Relaxed structures: HfWCSi

Biaxial strain was applied to HfWCSi in the (0001) plane. Positive strain is tensile. Indices refer to the conventional cell of the ordered crystal (R3m). The atoms and the rest of the lattice relaxed, so that the only stress is the imposed one.

HfWCSi (R3m), -1% biaxial strain in the (0001) plane, relaxed in PBEsol (VASP):
{"group": "R3m", "cell": {"a": 3.162, "c": 19.262}, "sites": [["C", "3a", 0, 0, 0.7554], ["Hf", "3a", 0, 0, 0.0229], ["Si", "3a", 0, 0, 0.243], ["W", "3a", 0, 0, 0.4787]]}

HfWCSi (R3m), -2% biaxial strain in the (0001) plane, relaxed in PBEsol (VASP):
{"group": "R3m", "cell": {"a": 3.13, "c": 19.496}, "sites": [["C", "3a", 0, 0, 0.2448], ["Hf", "3a", 0, 0, 0.9771], ["Si", "3a", 0, 0, 0.7567], ["W", "3a", 0, 0, 0.5214]]}

HfWCSi (R3m), -3% biaxial strain in the (0001) plane, relaxed in PBEsol (VASP):
{"group": "R3m", "cell": {"a": 3.098, "c": 19.742}, "sites": [["C", "3a", 0, 0, 0.7551], ["Hf", "3a", 0, 0, 0.0228], ["Si", "3a", 0, 0, 0.2437], ["W", "3a", 0, 0, 0.4785]]}

HfWCSi (R3m), -3% biaxial strain in the (0001) plane, other dimensions held, relaxed in PBEsol (VASP):
{"group": "R3m", "cell": {"a": 3.098, "c": 19.013}, "sites": [["C", "3a", 0, 0, 0.7549], ["Hf", "3a", 0, 0, 0.0216], ["Si", "3a", 0, 0, 0.2439], ["W", "3a", 0, 0, 0.4796]]}
